Relaxed structures: La2PdGa

Films of La2PdGa with (110) faces were cut to different thicknesses. Each has the bulk's composition, and bare surfaces. The in-plane lattice was held at the bulk's, and all atoms relaxed.

La2PdGa (P4/mmm), relaxed in PBEsol:
{"group": "P4/mmm", "cell": {"a": 3.64, "c": 7.444}, "sites": [["Ga", "1d", 0.5, 0.5, 0.5], ["La", "2g", 0, 0, 0.2386], ["Pd", "1c", 0.5, 0.5, 0]]}

La2PdGa (P4/mmm), relaxed in r2SCAN+SOC:
{"group": "P4/mmm", "cell": {"a": 3.673, "c": 7.648}, "sites": [["Ga", "1d", 0.5, 0.5, 0.5], ["La", "2g", 0, 0, 0.2403], ["Pd", "1c", 0.5, 0.5, 0]]}

The (110) surface of La2PdGa (P4/mmm), 5.1 Å film, relaxed in r2SCAN:
8
Lattice="7.6529 0 0 0 5.1928 0 0 0 15.5736" pbc="T T F"
La 1.809 2.596 6.372
La 5.844 2.596 6.372
Ga 3.826 0 6.883
Pd 0 0 7.032
Pd 0 2.596 8.541
Ga 3.826 2.596 8.69
La 1.809 0 9.202
La 5.844 0 9.202

The (110) surface of La2PdGa (P4/mmm), 5.1 Å film, relaxed in PBEsol:
8
Lattice="7.4437 0 0 0 5.1472 0 0 0 15.5736" pbc="T T F"
La 1.759 2.574 6.367
La 5.684 2.574 6.367
Ga 3.722 0 6.87
Pd 0 0 7.014
Pd 0 2.574 8.559
Ga 3.722 2.574 8.703
La 1.759 0 9.207
La 5.684 0 9.207

The (110) surface of La2PdGa (P4/mmm), 5.1 Å film, relaxed in r2SCAN+SOC:
8
Lattice="7.648 0 0 0 5.1941 0 0 0 15.5736" pbc="T T F"
La 1.808 2.597 6.371
La 5.84 2.597 6.371
Ga 3.824 0 6.882
Pd 0 0 7.032
Pd 0 2.597 8.541
Ga 3.824 2.597 8.692
La 1.808 0 9.202
La 5.84 0 9.202

The (110) surface of La2PdGa (P4/mmm), 7.7 Å film, relaxed in r2SCAN:
12
Lattice="7.6529 0 0 0 5.1928 0 0 0 18.1471" pbc="T T F"
Ga 3.826 0 6.534
La 1.876 2.596 6.476
La 5.777 2.596 6.476
Pd 0 0 6.803
La 1.815 0 9.074
La 5.838 0 9.074
Pd 0 2.596 9.074
Ga 3.826 2.596 9.074
Pd 0 0 11.344
Ga 3.826 0 11.613
La 1.876 2.596 11.671
La 5.777 2.596 11.671

The (110) surface of La2PdGa (P4/mmm), 7.7 Å film, relaxed in PBEsol:
12
Lattice="7.4437 0 0 0 5.1472 0 0 0 18.1471" pbc="T T F"
Ga 3.722 0 6.544
La 1.814 2.574 6.506
La 5.63 2.574 6.506
Pd 0 0 6.814
La 1.779 0 9.074
La 5.665 0 9.074
Pd 0 2.574 9.074
Ga 3.722 2.574 9.074
Pd 0 0 11.333
Ga 3.722 0 11.603
La 1.814 2.574 11.641
La 5.63 2.574 11.641

The (110) surface of La2PdGa (P4/mmm), 7.7 Å film, relaxed in r2SCAN+SOC:
12
Lattice="7.648 0 0 0 5.1941 0 0 0 18.1471" pbc="T T F"
Ga 3.824 0 6.533
La 1.874 2.597 6.475
La 5.774 2.597 6.475
Pd 0 0 6.803
La 1.815 0 9.074
La 5.833 0 9.074
Pd 0 2.597 9.074
Ga 3.824 2.597 9.074
Pd 0 0 11.344
Ga 3.824 0 11.614
La 1.874 2.597 11.672
La 5.774 2.597 11.672

The (110) surface of La2PdGa (P4/mmm), 10.3 Å film, relaxed in r2SCAN:
16
Lattice="7.6529 0 0 0 5.1928 0 0 0 20.7207" pbc="T T F"
La 1.866 2.596 6.402
La 5.787 2.596 6.402
Ga 3.826 0 6.706
Pd 0 0 6.913
Pd 0 2.596 8.639
Ga 3.826 2.596 8.893
La 1.823 0 9.196
La 5.83 0 9.196
La 1.823 2.596 11.524
La 5.83 2.596 11.524
Ga 3.826 0 11.828
Pd 0 0 12.082
Pd 0 2.596 13.808
Ga 3.826 2.596 14.014
La 1.866 0 14.318
La 5.787 0 14.318

The (110) surface of La2PdGa (P4/mmm), 10.3 Å film, relaxed in PBEsol:
16
Lattice="7.4437 0 0 0 5.1472 0 0 0 20.7207" pbc="T T F"
La 1.793 2.574 6.419
La 5.651 2.574 6.419
Ga 3.722 0 6.771
Pd 0 0 6.944
Pd 0 2.574 8.681
Ga 3.722 2.574 8.863
La 1.769 0 9.254
La 5.674 0 9.254
La 1.769 2.574 11.467
La 5.674 2.574 11.467
Ga 3.722 0 11.858
Pd 0 0 12.04
Pd 0 2.574 13.777
Ga 3.722 2.574 13.95
La 1.793 0 14.301
La 5.651 0 14.301

The (110) surface of La2PdGa (P4/mmm), 10.3 Å film, relaxed in r2SCAN+SOC:
16
Lattice="7.648 0 0 0 5.1941 0 0 0 20.7207" pbc="T T F"
La 1.865 2.597 6.4
La 5.783 2.597 6.4
Ga 3.824 0 6.701
Pd 0 0 6.91
Pd 0 2.597 8.639
Ga 3.824 2.597 8.894
La 1.822 0 9.194
La 5.826 0 9.194
La 1.822 2.597 11.527
La 5.826 2.597 11.527
Ga 3.824 0 11.827
Pd 0 0 12.082
Pd 0 2.597 13.81
Ga 3.824 2.597 14.019
La 1.865 0 14.32
La 5.783 0 14.32

The (110) surface of La2PdGa (P4/mmm), 12.9 Å film, relaxed in r2SCAN:
20
Lattice="7.6529 0 0 0 5.1928 0 0 0 23.2943" pbc="T T F"
La 1.863 2.596 6.36
La 5.789 2.596 6.36
Ga 3.826 0 6.664
Pd 0 0 6.816
Pd 0 2.596 8.61
Ga 3.826 2.596 8.911
La 1.789 0 9.129
La 5.864 0 9.129
Pd 0 0 11.647
Ga 3.826 0 11.647
La 1.932 2.596 11.647
La 5.721 2.596 11.647
La 1.789 0 14.165
La 5.864 0 14.165
Ga 3.826 2.596 14.383
Pd 0 2.596 14.684
Pd 0 0 16.478
Ga 3.826 0 16.63
La 1.863 2.596 16.934
La 5.789 2.596 16.934

The (110) surface of La2PdGa (P4/mmm), 12.9 Å film, relaxed in PBEsol:
20
Lattice="7.4437 0 0 0 5.1472 0 0 0 23.2943" pbc="T T F"
La 1.804 2.574 6.399
La 5.64 2.574 6.399
Ga 3.722 0 6.707
Pd 0 0 6.844
Pd 0 2.574 8.682
Ga 3.722 2.574 8.927
La 1.736 0 9.16
La 5.708 0 9.16
Pd 0 0 11.647
Ga 3.722 0 11.647
La 1.873 2.574 11.647
La 5.57 2.574 11.647
La 1.736 0 14.134
La 5.708 0 14.134
Ga 3.722 2.574 14.368
Pd 0 2.574 14.612
Pd 0 0 16.45
Ga 3.722 0 16.587
La 1.804 2.574 16.895
La 5.64 2.574 16.895

The (110) surface of La2PdGa (P4/mmm), 12.9 Å film, relaxed in r2SCAN+SOC:
20
Lattice="7.648 0 0 0 5.1941 0 0 0 23.2943" pbc="T T F"
La 1.863 2.597 6.359
La 5.785 2.597 6.359
Ga 3.824 0 6.66
Pd 0 0 6.816
Pd 0 2.597 8.612
Ga 3.824 2.597 8.912
La 1.789 0 9.128
La 5.859 0 9.128
Pd 0 0 11.647
Ga 3.824 0 11.647
La 1.929 2.597 11.647
La 5.719 2.597 11.647
La 1.789 0 14.167
La 5.859 0 14.167
Ga 3.824 2.597 14.382
Pd 0 2.597 14.682
Pd 0 0 16.478
Ga 3.824 0 16.635
La 1.863 2.597 16.935
La 5.785 2.597 16.935
